Relaxed structures: PtCu6Zn

In PtCu6Zn, one Cu atom in 18 (site 1 of 2) was replaced by Ag, Cd or Au. All runs used one cell of 24 atoms, in which the atoms and the lattice relaxed.

PtCu6Zn (P-6m2), relaxed in r2SCAN:
{"group": "P-6m2", "cell": {"a": 5.17, "c": 4.234}, "sites": [["Cu", "3j", 0.5013, 0.0025, 0], ["Cu", "3k", 0.3398, 0.1699, 0.5], ["Pt", "1a", 0, 0, 0], ["Zn", "1d", "1/3", "2/3", 0.5]]}

PtCu6Zn (P-6m2), relaxed in PBEsol:
{"group": "P-6m2", "cell": {"a": 5.148, "c": 4.215}, "sites": [["Cu", "3j", 0.5013, 0.0026, 0], ["Cu", "3k", 0.3394, 0.1697, 0.5], ["Pt", "1a", 0, 0, 0], ["Zn", "1d", "1/3", "2/3", 0.5]]}

PtCu6Zn (P-6m2), relaxed in HSE06:
{"group": "P-6m2", "cell": {"a": 5.22, "c": 4.301}, "sites": [["Cu", "3j", 0.5012, 0.0023, 0], ["Cu", "3k", 0.3368, 0.1684, 0.5], ["Pt", "1a", 0, 0, 0], ["Zn", "1d", "1/3", "2/3", 0.5]]}

PtCu6Zn (P-6m2), relaxed in HISS:
{"group": "P-6m2", "cell": {"a": 5.21, "c": 4.297}, "sites": [["Cu", "3j", 0.501, 0.0021, 0], ["Cu", "3k", 0.3363, 0.1681, 0.5], ["Pt", "1a", 0, 0, 0], ["Zn", "1d", "1/3", "2/3", 0.5]]}

Ag substituting for Cu (site 1 of 2) in PtCu6Zn (P-6m2), 1 in 18, relaxed in r2SCAN:
24
Lattice="5.1923 0.0249 4.2526 -2.5746 4.5091 4.2526 -2.624 -4.5449 4.2604" pbc="T T T"
Cu 1.329 0.744 2.148
Cu 2.606 0.028 4.25
Ag -1.314 -2.274 4.258
Pt 0.04 0.051 4.27
Cu -1.298 2.235 4.258
Zn 2.558 -1.472 6.336
Cu 1.249 -3.74 6.377
Zn -2.647 -1.519 6.433
Cu 0.004 -1.518 6.414
Cu -1.337 0.749 6.391
Cu 1.329 0.786 6.394
Cu 3.886 0.777 6.38
Cu -2.557 2.982 6.36
Zn 0.019 3.009 6.38
Cu 2.6 2.986 6.367
Cu -1.296 -2.273 8.513
Cu 1.227 -2.293 8.516
Cu -2.59 -0.061 8.523
Pt -0.002 -0.008 8.51
Cu 2.591 0.07 8.505
Cu 1.312 2.244 8.508
Cu -1.25 2.26 8.498
Pt 2.591 4.471 8.49
Cu 1.308 0.742 10.607

Ag substituting for Cu (site 1 of 2) in PtCu6Zn (P-6m2), 1 in 18, relaxed in PBEsol:
24
Lattice="5.17 0.025 4.233 -2.5633 4.4898 4.233 -2.6107 -4.5219 4.238" pbc="T T T"
Cu 1.321 0.742 2.136
Ag -1.307 -2.262 4.236
Pt 0.038 0.049 4.249
Cu 2.594 0.028 4.23
Cu -1.292 2.227 4.237
Cu 1.247 -3.725 6.346
Zn 2.549 -1.465 6.309
Cu -2.547 2.972 6.331
Cu 2.589 2.977 6.338
Zn -2.632 -1.509 6.397
Cu 0.004 -1.509 6.381
Cu -1.326 0.748 6.36
Cu 1.322 0.782 6.362
Cu 3.871 0.774 6.35
Zn 0.019 2.998 6.35
Cu -1.289 -2.26 8.471
Cu 1.226 -2.28 8.474
Cu -2.577 -0.054 8.48
Pt 0 -0.006 8.469
Cu 2.582 0.069 8.465
Cu -1.247 2.249 8.459
Cu 1.308 2.237 8.467
Pt 2.582 4.455 8.452
Cu 1.303 0.742 10.558

Ag substituting for Cu (site 1 of 2) in PtCu6Zn (P-6m2), 1 in 18, relaxed in HSE06:
24
Lattice="5.2337 0.0275 4.307 -2.5931 4.5463 4.307 -2.6618 -4.6104 4.3332" pbc="T T T"
Cu 1.321 0.753 2.174
Ag -1.328 -2.315 4.324
Cu -2.624 0.022 4.317
Pt 0.039 0.036 4.329
Cu 2.63 0.021 4.309
Cu -1.304 2.246 4.314
Zn 2.567 -1.496 6.43
Cu -2.591 3.013 6.449
Cu 2.616 3.031 6.447
Cu 1.253 -3.802 6.475
Zn -2.683 -1.552 6.526
Cu -0.015 -1.533 6.505
Cu -1.343 0.739 6.481
Cu 1.317 0.781 6.483
Cu 3.921 0.777 6.465
Zn 0.01 3.035 6.465
Cu -1.32 -2.321 8.641
Cu 1.233 -2.334 8.639
Cu -2.618 -0.085 8.647
Pt -0.006 -0.029 8.632
Cu -1.264 2.261 8.616
Cu 1.322 2.255 8.622
Pt 2.622 4.509 8.601
Cu 1.292 0.73 10.758

Ag substituting for Cu (site 1 of 2) in PtCu6Zn (P-6m2), 1 in 18, relaxed in HISS:
24
Lattice="5.2219 0.0276 4.3013 -2.587 4.5361 4.3013 -2.6599 -4.6071 4.3322" pbc="T T T"
Cu 1.316 0.751 2.172
Ag -1.327 -2.315 4.322
Cu -2.619 0.017 4.314
Pt 0.04 0.032 4.325
Cu 2.625 0.019 4.304
Cu -1.299 2.239 4.309
Zn 2.558 -1.494 6.422
Cu -2.588 3.007 6.441
Cu 2.608 3.027 6.438
Cu 1.248 -3.799 6.47
Zn -2.682 -1.553 6.523
Cu -0.019 -1.532 6.499
Cu -1.341 0.733 6.475
Cu 1.31 0.777 6.476
Cu 3.913 0.774 6.457
Zn 0.008 3.028 6.457
Cu -1.322 -2.323 8.634
Cu 1.23 -2.334 8.632
Cu -2.614 -0.092 8.64
Pt -0.007 -0.035 8.623
Cu 1.318 2.248 8.612
Cu -1.261 2.252 8.607
Pt 2.618 4.499 8.589
Cu 1.284 0.725 10.747

Cd substituting for Cu (site 1 of 2) in PtCu6Zn (P-6m2), 1 in 18, relaxed in r2SCAN:
24
Lattice="5.2045 0.0228 4.2725 -2.5826 4.5187 4.2725 -2.6231 -4.5433 4.2738" pbc="T T T"
Cu 1.334 0.736 2.172
Cd -1.29 -2.284 4.273
Cu 2.614 0.035 4.261
Pt 0.036 0.053 4.291
Cu -1.307 2.236 4.284
Zn 2.553 -1.455 6.325
Cu 1.257 -3.732 6.399
Cu -1.346 0.752 6.42
Cu 1.33 0.793 6.421
Cu 3.893 0.78 6.409
Cu -2.554 2.994 6.373
Zn 0.025 3.013 6.409
Cu 2.6 2.993 6.397
Zn -2.669 -1.508 6.494
Cu 0.006 -1.513 6.456
Pt 0.001 -0.002 8.546
Cu 2.591 0.07 8.538
Cu -1.228 2.269 8.522
Cu 1.322 2.252 8.538
Pt 2.594 4.483 8.527
Cu -1.29 -2.273 8.553
Cu 1.233 -2.282 8.554
Cu -2.581 -0.074 8.57
Cu 1.312 0.748 10.636

Cd substituting for Cu (site 1 of 2) in PtCu6Zn (P-6m2), 1 in 18, relaxed in PBEsol:
24
Lattice="5.1827 0.0211 4.2514 -2.573 4.4989 4.2514 -2.6102 -4.5209 4.2521" pbc="T T T"
Cu 1.327 0.734 2.159
Cu 2.602 0.034 4.241
Cd -1.287 -2.271 4.252
Pt 0.035 0.051 4.268
Cu -1.302 2.228 4.262
Zn 2.545 -1.45 6.298
Cu -2.545 2.983 6.344
Cu 1.257 -3.718 6.368
Cu 0.008 -1.504 6.421
Cu -1.335 0.748 6.387
Cu 1.322 0.787 6.388
Cu 3.879 0.774 6.377
Zn 0.022 3 6.377
Cu 2.589 2.981 6.366
Zn -2.655 -1.501 6.457
Cu -1.285 -2.261 8.51
Cu 1.231 -2.271 8.51
Cu -2.57 -0.067 8.525
Pt 0.001 -0.002 8.503
Cu 2.581 0.068 8.496
Cu 1.315 2.242 8.497
Cu -1.228 2.258 8.482
Pt 2.583 4.464 8.486
Cu 1.306 0.744 10.586

Cd substituting for Cu (site 1 of 2) in PtCu6Zn (P-6m2), 1 in 18, relaxed in HSE06:
24
Lattice="5.2494 0.0315 4.3356 -2.5974 4.5618 4.3356 -2.6552 -4.599 4.3396" pbc="T T T"
Cu 1.328 0.749 2.205
Cd -1.295 -2.319 4.338
Cu 2.644 0.036 4.323
Cu -1.308 2.253 4.349
Pt 0.04 0.039 4.354
Zn 2.566 -1.465 6.42
Cu 1.267 -3.779 6.497
Cu -1.348 0.753 6.516
Cu 1.322 0.799 6.516
Cu 3.932 0.791 6.504
Cu -2.583 3.036 6.468
Zn 0.02 3.05 6.504
Cu 2.62 3.047 6.492
Zn -2.702 -1.529 6.593
Cu -0.009 -1.516 6.553
Cu -1.23 2.283 8.65
Cu -1.305 -2.309 8.684
Cu 1.249 -2.307 8.681
Cu -2.596 -0.084 8.698
Pt 0.007 -0.009 8.674
Cu 2.618 0.065 8.667
Cu 1.343 2.277 8.664
Pt 2.637 4.538 8.654
Cu 1.304 0.758 10.795

Cd substituting for Cu (site 1 of 2) in PtCu6Zn (P-6m2), 1 in 18, relaxed in HISS:
24
Lattice="5.2382 0.0321 4.3293 -2.5913 4.5525 4.3293 -2.652 -4.5934 4.3356" pbc="T T T"
Cu 1.322 0.749 2.201
Cd -1.293 -2.318 4.334
Pt 0.04 0.034 4.348
Cu 2.64 0.034 4.317
Cu -1.302 2.247 4.344
Cu 1.347 2.285 4.337
Zn 2.557 -1.462 6.411
Cu 1.263 -3.775 6.489
Cu -0.013 -1.514 6.544
Cu -1.345 0.75 6.507
Cu 1.315 0.797 6.508
Cu 3.923 0.789 6.495
Cu -2.581 3.03 6.459
Zn 0.018 3.044 6.495
Cu 2.613 3.044 6.482
Zn -2.701 -1.528 6.585
Cu -1.227 2.275 8.639
Pt 2.636 4.53 8.642
Cu 1.247 -2.305 8.669
Cu -2.591 -0.087 8.687
Pt 0.008 -0.013 8.663
Cu 2.613 0.06 8.656
Cu 1.34 2.273 8.653
Cu 1.298 0.757 10.781

Au substituting for Cu (site 1 of 2) in PtCu6Zn (P-6m2), 1 in 18, relaxed in r2SCAN:
24
Lattice="5.1951 0.0345 4.2523 -2.5677 4.5164 4.2523 -2.6311 -4.5572 4.2568" pbc="T T T"
Cu 1.332 0.751 2.149
Au -1.321 -2.277 4.255
Cu 2.608 0.03 4.25
Cu -2.598 0.053 4.254
Pt 0.044 0.057 4.266
Cu -1.29 2.241 4.256
Zn 2.556 -1.471 6.335
Cu 1.243 -3.755 6.371
Zn -2.649 -1.521 6.427
Cu 0.002 -1.52 6.412
Cu -1.326 0.758 6.392
Cu 1.333 0.792 6.391
Cu 3.881 0.792 6.379
Cu -2.553 2.986 6.357
Zn 0.024 3.019 6.379
Cu 2.607 2.999 6.367
Cu -1.298 -2.277 8.51
Cu 1.218 -2.301 8.509
Cu -2.587 -0.066 8.515
Pt 0.004 -0.008 8.508
Cu -1.242 2.265 8.5
Cu 1.318 2.254 8.505
Pt 2.599 4.483 8.492
Cu 1.312 0.75 10.603

Au substituting for Cu (site 1 of 2) in PtCu6Zn (P-6m2), 1 in 18, relaxed in PBEsol:
24
Lattice="5.1726 0.0341 4.2331 -2.5568 4.4966 4.2331 -2.618 -4.5344 4.2358" pbc="T T T"
Cu 1.323 0.748 2.139
Au -1.312 -2.266 4.235
Cu -2.586 0.049 4.234
Cu 2.597 0.03 4.231
Pt 0.042 0.054 4.247
Cu -1.285 2.231 4.236
Cu 1.241 -3.738 6.341
Zn 2.546 -1.463 6.308
Cu -2.543 2.976 6.328
Cu 2.595 2.988 6.339
Zn -2.635 -1.512 6.395
Cu 0.001 -1.51 6.382
Cu -1.318 0.755 6.362
Cu 1.325 0.788 6.361
Cu 3.867 0.787 6.35
Zn 0.023 3.006 6.35
Cu -1.291 -2.265 8.47
Cu 1.218 -2.287 8.469
Cu -2.574 -0.06 8.475
Pt 0.005 -0.006 8.468
Cu 1.313 2.246 8.466
Cu -1.238 2.254 8.462
Pt 2.589 4.466 8.453
Cu 1.306 0.749 10.555

Au substituting for Cu (site 1 of 2) in PtCu6Zn (P-6m2), 1 in 18, relaxed in HSE06:
24
Lattice="5.2358 0.0371 4.3028 -2.5858 4.5528 4.3028 -2.6675 -4.6203 4.3245" pbc="T T T"
Cu 1.324 0.761 2.173
Au -1.336 -2.316 4.317
Cu -2.62 0.029 4.314
Pt 0.041 0.039 4.32
Cu 2.632 0.023 4.306
Cu -1.295 2.252 4.307
Zn 2.567 -1.495 6.429
Cu -2.589 3.016 6.44
Cu 2.623 3.043 6.443
Cu 1.247 -3.814 6.461
Zn -2.681 -1.553 6.508
Cu -0.018 -1.534 6.495
Cu -1.332 0.75 6.476
Cu 1.321 0.787 6.473
Cu 3.916 0.793 6.458
Zn 0.014 3.045 6.458
Cu -1.322 -2.325 8.628
Cu 1.227 -2.339 8.624
Cu -2.613 -0.084 8.628
Pt 0.002 -0.028 8.62
Cu -1.257 2.264 8.612
Cu 1.329 2.267 8.612
Pt 2.631 4.525 8.596
Cu 1.296 0.742 10.744

Au substituting for Cu (site 1 of 2) in PtCu6Zn (P-6m2), 1 in 18, relaxed in HISS:
24
Lattice="5.2243 0.0358 4.2954 -2.5812 4.5423 4.2954 -2.6652 -4.6162 4.3227" pbc="T T T"
Cu 1.319 0.759 2.169
Au -1.337 -2.314 4.314
Cu -2.617 0.024 4.309
Pt 0.04 0.034 4.314
Cu 2.626 0.019 4.3
Cu -1.292 2.246 4.3
Zn 2.56 -1.496 6.421
Cu 3.907 0.788 6.448
Cu -2.586 3.008 6.43
Zn 0.012 3.037 6.448
Cu 2.616 3.037 6.432
Cu 1.242 -3.813 6.454
Zn -2.678 -1.556 6.501
Cu -0.022 -1.534 6.487
Cu -1.331 0.744 6.468
Cu 1.313 0.782 6.463
Cu -1.324 -2.326 8.62
Cu 1.223 -2.339 8.614
Cu -2.611 -0.09 8.618
Pt 0 -0.034 8.609
Cu -1.256 2.255 8.6
Cu 1.323 2.259 8.598
Pt 2.627 4.514 8.582
Cu 1.288 0.735 10.731
